Relaxed structures: FeRhPdZn

Films of FeRhPdZn with (110) faces were cut to different thicknesses. Each has the bulk's composition, and bare surfaces. The in-plane lattice was held at the bulk's, and all atoms relaxed.

FeRhPdZn (F-43m), spin-polarized, relaxed in r2SCAN+rVV10:
{"group": "F-43m", "cell": {"a": 5.988}, "sites": [["Fe", "4a", 0, 0, 0], ["Pd", "4d", 0.25, 0.25, 0.75], ["Rh", "4c", 0.25, 0.25, 0.25], ["Zn", "4b", 0, 0, 0.5]]}

The (110) surface of FeRhPdZn (F-43m), 4.2 Å film, spin-polarized, relaxed in r2SCAN:
8
Lattice="6.0106 0 0 0 4.2502 0 0 0 15.1108" pbc="T T F"
Zn 5.945 2.125 6.346
Pd 1.514 0 6.491
Fe 3.073 2.125 6.528
Rh 4.495 0 6.701
Rh 1.49 2.125 8.41
Fe 0.068 0 8.583
Pd 4.519 2.125 8.62
Zn 2.939 0 8.765

The (110) surface of FeRhPdZn (F-43m), 4.2 Å film, spin-polarized, relaxed in PBEsol:
8
Lattice="5.9704 0 0 0 4.2217 0 0 0 15.1108" pbc="T T F"
Zn 5.902 2.111 6.332
Pd 1.514 0 6.499
Fe 3.059 2.111 6.563
Rh 4.451 0 6.705
Rh 1.466 2.111 8.405
Fe 0.074 0 8.548
Pd 4.499 2.111 8.612
Zn 2.916 0 8.779

The (110) surface of FeRhPdZn (F-43m), 4.2 Å film, spin-polarized, relaxed in r2SCAN+rVV10:
8
Lattice="5.9879 0 0 0 4.2341 0 0 0 15.1108" pbc="T T F"
Zn 5.924 2.117 6.341
Pd 1.506 0 6.499
Fe 3.061 2.117 6.518
Rh 4.479 0 6.703
Rh 1.485 2.117 8.407
Fe 0.067 0 8.593
Pd 4.5 2.117 8.612
Zn 2.93 0 8.77

The (110) surface of FeRhPdZn (F-43m), 6.3 Å film, spin-polarized, relaxed in r2SCAN:
12
Lattice="6.0106 0 0 0 4.2502 0 0 0 17.2217" pbc="T T F"
Zn 5.992 2.125 6.355
Pd 1.497 0 6.547
Fe 3.038 2.125 6.514
Rh 4.514 0 6.598
Zn 2.993 0 8.611
Fe 6.003 0 8.611
Rh 1.476 2.125 8.611
Pd 4.526 2.125 8.611
Rh 4.514 0 10.623
Pd 1.497 0 10.674
Fe 3.038 2.125 10.707
Zn 5.992 2.125 10.866

The (110) surface of FeRhPdZn (F-43m), 6.3 Å film, spin-polarized, relaxed in PBEsol:
12
Lattice="5.9704 0 0 0 4.2217 0 0 0 17.2217" pbc="T T F"
Zn 5.953 2.111 6.359
Fe 3.021 2.111 6.547
Pd 1.491 0 6.557
Rh 4.476 0 6.611
Zn 2.968 0 8.611
Fe 5.965 0 8.611
Rh 1.457 2.111 8.611
Pd 4.506 2.111 8.611
Rh 4.476 0 10.611
Pd 1.491 0 10.664
Fe 3.021 2.111 10.674
Zn 5.953 2.111 10.863

The (110) surface of FeRhPdZn (F-43m), 6.3 Å film, spin-polarized, relaxed in r2SCAN+rVV10:
12
Lattice="5.9879 0 0 0 4.2341 0 0 0 17.2217" pbc="T T F"
Zn 5.971 2.117 6.357
Fe 3.025 2.117 6.514
Pd 1.491 0 6.552
Rh 4.496 0 6.601
Zn 2.982 0 8.611
Fe 5.98 0 8.611
Rh 1.471 2.117 8.611
Pd 4.508 2.117 8.611
Rh 4.496 0 10.621
Pd 1.491 0 10.67
Fe 3.025 2.117 10.708
Zn 5.971 2.117 10.865

The (110) surface of FeRhPdZn (F-43m), 8.4 Å film, spin-polarized, relaxed in r2SCAN:
16
Lattice="6.0106 0 0 0 4.2502 0 0 0 19.3325" pbc="T T F"
Zn 5.99 2.125 6.337
Pd 1.506 0 6.548
Fe 3.03 2.125 6.502
Rh 4.518 0 6.597
Zn 3.004 0 8.621
Fe 6.003 0 8.603
Rh 1.486 2.125 8.57
Pd 4.517 2.125 8.61
Pd 1.512 0 10.722
Fe 2.997 2.125 10.729
Zn 6.009 2.125 10.711
Rh 4.491 0 10.763
Rh 1.513 2.125 12.735
Fe 0.025 0 12.831
Pd 4.511 2.125 12.784
Zn 2.985 0 12.996

The (110) surface of FeRhPdZn (F-43m), 8.4 Å film, spin-polarized, relaxed in PBEsol:
16
Lattice="5.9704 0 0 0 4.2217 0 0 0 19.3325" pbc="T T F"
Zn 5.948 2.111 6.345
Fe 3.02 2.111 6.527
Pd 1.501 0 6.572
Rh 4.481 0 6.626
Zn 2.982 0 8.643
Fe 5.963 0 8.614
Rh 1.472 2.111 8.566
Pd 4.486 2.111 8.612
Pd 1.501 0 10.721
Fe 2.978 2.111 10.718
Zn 5.967 2.111 10.689
Rh 4.457 0 10.767
Rh 1.496 2.111 12.707
Fe 0.034 0 12.806
Pd 4.486 2.111 12.761
Zn 2.963 0 12.987

The (110) surface of FeRhPdZn (F-43m), 8.4 Å film, spin-polarized, relaxed in r2SCAN+rVV10:
16
Lattice="5.9879 0 0 0 4.2341 0 0 0 19.3325" pbc="T T F"
Zn 5.969 2.117 6.339
Fe 3.019 2.117 6.501
Pd 1.5 0 6.56
Rh 4.501 0 6.606
Zn 2.992 0 8.629
Fe 5.979 0 8.611
Rh 1.48 2.117 8.571
Pd 4.499 2.117 8.609
Pd 1.505 0 10.723
Fe 2.985 2.117 10.721
Zn 5.986 2.117 10.704
Rh 4.474 0 10.762
Rh 1.507 2.117 12.726
Fe 0.025 0 12.832
Pd 4.494 2.117 12.772
Zn 2.975 0 12.993
